Relaxed structures: Al2SiO5

A uniaxial stress strained Al2SiO5 along [001]. Positive strain is tensile. The atoms and the rest of the lattice relaxed, so that the only stress is the imposed one.

Al2SiO5 (P-1), -3% uniaxial strain along [001], relaxed in r2SCAN (VASP):
{"group": "P-1", "cell": {"a": 5.613, "b": 7.154, "c": 7.614, "alpha": 105.36, "beta": 90.15, "gamma": 101.17}, "sites": [["Al", "2i", 0.0494, 0.7006, 0.3008], ["Al", "2i", 0.1639, 0.1103, 0.9159], ["Al", "2i", 0.3607, 0.9028, 0.6134], ["Al", "2i", 0.458, 0.3256, 0.7041], ["O", "2i", 0.0473, 0.7241, 0.547], ["O", "2i", 0.0628, 0.7156, 0.0625], ["O", "2i", 0.1277, 0.1065, 0.1483], ["O", "2i", 0.1808, 0.1234, 0.6812], ["O", "2i", 0.2441, 0.498, 0.7662], ["O", "2i", 0.2445, 0.5014, 0.2729], ["O", "2i", 0.3331, 0.8941, 0.8494], ["O", "2i", 0.3615, 0.8782, 0.3661], ["O", "2i", 0.431, 0.283, 0.444], ["O", "2i", 0.4638, 0.2918, 0.9482], ["Si", "2i", 0.1896, 0.2923, 0.3314], ["Si", "2i", 0.2933, 0.7027, 0.9335]]}

Al2SiO5 (P-1), -3% uniaxial strain along [001], relaxed in PBEsol (VASP):
{"group": "P-1", "cell": {"a": 5.632, "b": 7.174, "c": 7.641, "alpha": 105.36, "beta": 90.17, "gamma": 101.16}, "sites": [["Al", "2i", 0.0494, 0.7007, 0.3008], ["Al", "2i", 0.1643, 0.1107, 0.9162], ["Al", "2i", 0.361, 0.9031, 0.6136], ["Al", "2i", 0.4582, 0.3261, 0.7042], ["O", "2i", 0.0484, 0.7241, 0.547], ["O", "2i", 0.0617, 0.7152, 0.0623], ["O", "2i", 0.1274, 0.1054, 0.1484], ["O", "2i", 0.1809, 0.1235, 0.681], ["O", "2i", 0.2436, 0.498, 0.7653], ["O", "2i", 0.244, 0.5014, 0.2723], ["O", "2i", 0.334, 0.895, 0.8498], ["O", "2i", 0.3613, 0.8782, 0.3659], ["O", "2i", 0.4316, 0.2834, 0.444], ["O", "2i", 0.4638, 0.2927, 0.9483], ["Si", "2i", 0.1891, 0.2922, 0.3313], ["Si", "2i", 0.2929, 0.7027, 0.9333]]}

Al2SiO5 (P-1), -1.5% uniaxial strain along [001], relaxed in r2SCAN (VASP):
{"group": "P-1", "cell": {"a": 5.59, "b": 7.137, "c": 7.732, "alpha": 105.68, "beta": 90.07, "gamma": 101.14}, "sites": [["Al", "2i", 0.0496, 0.702, 0.3011], ["Al", "2i", 0.164, 0.1108, 0.9163], ["Al", "2i", 0.3601, 0.9017, 0.6135], ["Al", "2i", 0.458, 0.325, 0.704], ["O", "2i", 0.0464, 0.7246, 0.5461], ["O", "2i", 0.0637, 0.7163, 0.0638], ["O", "2i", 0.1282, 0.108, 0.1474], ["O", "2i", 0.1806, 0.1227, 0.683], ["O", "2i", 0.2441, 0.498, 0.7676], ["O", "2i", 0.2445, 0.5013, 0.274], ["O", "2i", 0.3331, 0.8927, 0.8483], ["O", "2i", 0.3612, 0.8786, 0.3677], ["O", "2i", 0.4299, 0.2827, 0.445], ["O", "2i", 0.4646, 0.2914, 0.9471], ["Si", "2i", 0.1894, 0.2918, 0.3316], ["Si", "2i", 0.2934, 0.7031, 0.9343]]}

Al2SiO5 (P-1), -1.5% uniaxial strain along [001], relaxed in PBEsol (VASP):
{"group": "P-1", "cell": {"a": 5.609, "b": 7.158, "c": 7.759, "alpha": 105.68, "beta": 90.09, "gamma": 101.14}, "sites": [["Al", "2i", 0.0496, 0.7021, 0.3011], ["Al", "2i", 0.1644, 0.1112, 0.9166], ["Al", "2i", 0.3605, 0.9019, 0.6136], ["Al", "2i", 0.4581, 0.3254, 0.7041], ["O", "2i", 0.0474, 0.7246, 0.546], ["O", "2i", 0.0627, 0.7159, 0.0637], ["O", "2i", 0.1279, 0.107, 0.1474], ["O", "2i", 0.1806, 0.1227, 0.6828], ["O", "2i", 0.2436, 0.498, 0.7668], ["O", "2i", 0.244, 0.5013, 0.2734], ["O", "2i", 0.3339, 0.8936, 0.8486], ["O", "2i", 0.361, 0.8786, 0.3676], ["O", "2i", 0.4304, 0.283, 0.4451], ["O", "2i", 0.4646, 0.2922, 0.9471], ["Si", "2i", 0.1889, 0.2917, 0.3315], ["Si", "2i", 0.293, 0.7031, 0.9342]]}

Al2SiO5 (P-1), +1.5% uniaxial strain along [001], relaxed in r2SCAN (VASP):
{"group": "P-1", "cell": {"a": 5.548, "b": 7.11, "c": 7.967, "alpha": 73.68, "beta": 89.92, "gamma": 78.91}, "sites": [["Al", "2i", 0.0498, 0.2959, 0.3015], ["Al", "2i", 0.164, 0.8885, 0.9171], ["Al", "2i", 0.359, 0.1003, 0.6136], ["Al", "2i", 0.4579, 0.6759, 0.704], ["O", "2i", 0.0448, 0.2745, 0.5448], ["O", "2i", 0.0653, 0.2825, 0.0656], ["O", "2i", 0.1289, 0.8894, 0.146], ["O", "2i", 0.1806, 0.8784, 0.6861], ["O", "2i", 0.244, 0.5021, 0.7704], ["O", "2i", 0.2445, 0.4987, 0.2764], ["O", "2i", 0.3328, 0.1096, 0.8467], ["O", "2i", 0.3607, 0.121, 0.3704], ["O", "2i", 0.4283, 0.7181, 0.4458], ["O", "2i", 0.4657, 0.7095, 0.9458], ["Si", "2i", 0.1891, 0.7093, 0.3318], ["Si", "2i", 0.2936, 0.2958, 0.9357]]}

Al2SiO5 (P-1), +1.5% uniaxial strain along [001], relaxed in PBEsol (VASP):
{"group": "P-1", "cell": {"a": 5.566, "b": 7.129, "c": 7.995, "alpha": 73.68, "beta": 89.94, "gamma": 78.91}, "sites": [["Al", "2i", 0.0498, 0.2957, 0.3015], ["Al", "2i", 0.1645, 0.8882, 0.9173], ["Al", "2i", 0.3594, 0.1002, 0.6137], ["Al", "2i", 0.4581, 0.6755, 0.704], ["O", "2i", 0.0458, 0.2746, 0.5446], ["O", "2i", 0.0644, 0.2829, 0.0657], ["O", "2i", 0.1285, 0.8902, 0.1458], ["O", "2i", 0.1805, 0.8785, 0.6859], ["O", "2i", 0.2435, 0.5021, 0.7697], ["O", "2i", 0.244, 0.4987, 0.2759], ["O", "2i", 0.3337, 0.1089, 0.847], ["O", "2i", 0.3606, 0.1209, 0.3704], ["O", "2i", 0.4284, 0.7177, 0.4462], ["O", "2i", 0.4658, 0.7087, 0.9456], ["Si", "2i", 0.1885, 0.7095, 0.3317], ["Si", "2i", 0.2932, 0.2958, 0.9357]]}

Al2SiO5 (P-1), +3% uniaxial strain along [001], relaxed in r2SCAN (VASP):
{"group": "P-1", "cell": {"a": 5.529, "b": 7.1, "c": 8.085, "alpha": 73.37, "beta": 89.87, "gamma": 78.93}, "sites": [["Al", "2i", 0.0498, 0.295, 0.3016], ["Al", "2i", 0.164, 0.8884, 0.9174], ["Al", "2i", 0.3585, 0.1012, 0.6137], ["Al", "2i", 0.458, 0.6761, 0.7041], ["O", "2i", 0.0442, 0.2741, 0.5446], ["O", "2i", 0.066, 0.282, 0.0662], ["O", "2i", 0.1292, 0.8883, 0.1455], ["O", "2i", 0.1807, 0.8787, 0.6875], ["O", "2i", 0.2439, 0.5023, 0.7717], ["O", "2i", 0.2444, 0.4987, 0.2776], ["O", "2i", 0.3327, 0.1106, 0.8463], ["O", "2i", 0.3606, 0.121, 0.3715], ["O", "2i", 0.4276, 0.7186, 0.4457], ["O", "2i", 0.466, 0.7098, 0.9457], ["Si", "2i", 0.1889, 0.71, 0.3317], ["Si", "2i", 0.2938, 0.2953, 0.9363]]}

Al2SiO5 (P-1), +3% uniaxial strain along [001], relaxed in PBEsol (VASP):
{"group": "P-1", "cell": {"a": 5.547, "b": 7.119, "c": 8.113, "alpha": 73.37, "beta": 89.88, "gamma": 78.93}, "sites": [["Al", "2i", 0.0498, 0.2948, 0.3016], ["Al", "2i", 0.1645, 0.888, 0.9176], ["Al", "2i", 0.3589, 0.1011, 0.6138], ["Al", "2i", 0.4581, 0.6758, 0.7041], ["O", "2i", 0.045, 0.2741, 0.5443], ["O", "2i", 0.0651, 0.2824, 0.0664], ["O", "2i", 0.1288, 0.8891, 0.1453], ["O", "2i", 0.1806, 0.8789, 0.6874], ["O", "2i", 0.2434, 0.5022, 0.7711], ["O", "2i", 0.2439, 0.4986, 0.2771], ["O", "2i", 0.3335, 0.1099, 0.8465], ["O", "2i", 0.3605, 0.1208, 0.3716], ["O", "2i", 0.4278, 0.7181, 0.4462], ["O", "2i", 0.4662, 0.7091, 0.9453], ["Si", "2i", 0.1883, 0.7102, 0.3317], ["Si", "2i", 0.2933, 0.2952, 0.9364]]}

Al2SiO5 (P-1), +3% uniaxial strain along [001], other dimensions held, relaxed in r2SCAN (VASP):
{"group": "P-1", "cell": {"a": 5.572, "b": 7.138, "c": 8.085, "alpha": 73.54, "beta": 89.98, "gamma": 78.9}, "sites": [["Al", "2i", 0.0498, 0.2954, 0.3015], ["Al", "2i", 0.1643, 0.8884, 0.9174], ["Al", "2i", 0.3587, 0.1011, 0.6137], ["Al", "2i", 0.458, 0.676, 0.7041], ["O", "2i", 0.0435, 0.2729, 0.5449], ["O", "2i", 0.067, 0.281, 0.0665], ["O", "2i", 0.1284, 0.8877, 0.1455], ["O", "2i", 0.1816, 0.8776, 0.6882], ["O", "2i", 0.2439, 0.5025, 0.7728], ["O", "2i", 0.2446, 0.4984, 0.2788], ["O", "2i", 0.3311, 0.1111, 0.8461], ["O", "2i", 0.361, 0.1221, 0.3718], ["O", "2i", 0.4266, 0.7199, 0.4448], ["O", "2i", 0.4667, 0.711, 0.9459], ["Si", "2i", 0.1886, 0.7102, 0.3316], ["Si", "2i", 0.2933, 0.2952, 0.9363]]}

Al2SiO5 (P-1), +3% uniaxial strain along [001], other dimensions held, relaxed in PBEsol (VASP):
{"group": "P-1", "cell": {"a": 5.587, "b": 7.159, "c": 8.113, "alpha": 106.46, "beta": 90.01, "gamma": 101.09}, "sites": [["Al", "2i", 0.0498, 0.7048, 0.3016], ["Al", "2i", 0.1647, 0.1119, 0.9176], ["Al", "2i", 0.3591, 0.8991, 0.6139], ["Al", "2i", 0.4581, 0.3243, 0.7041], ["O", "2i", 0.0444, 0.7271, 0.5446], ["O", "2i", 0.0661, 0.7187, 0.0666], ["O", "2i", 0.1281, 0.1116, 0.1454], ["O", "2i", 0.1815, 0.1222, 0.688], ["O", "2i", 0.2435, 0.4975, 0.7721], ["O", "2i", 0.2441, 0.5017, 0.2784], ["O", "2i", 0.3319, 0.8896, 0.8462], ["O", "2i", 0.361, 0.8781, 0.3718], ["O", "2i", 0.4268, 0.2805, 0.4453], ["O", "2i", 0.4668, 0.2897, 0.9455], ["Si", "2i", 0.188, 0.2897, 0.3316], ["Si", "2i", 0.2928, 0.7048, 0.9363]]}
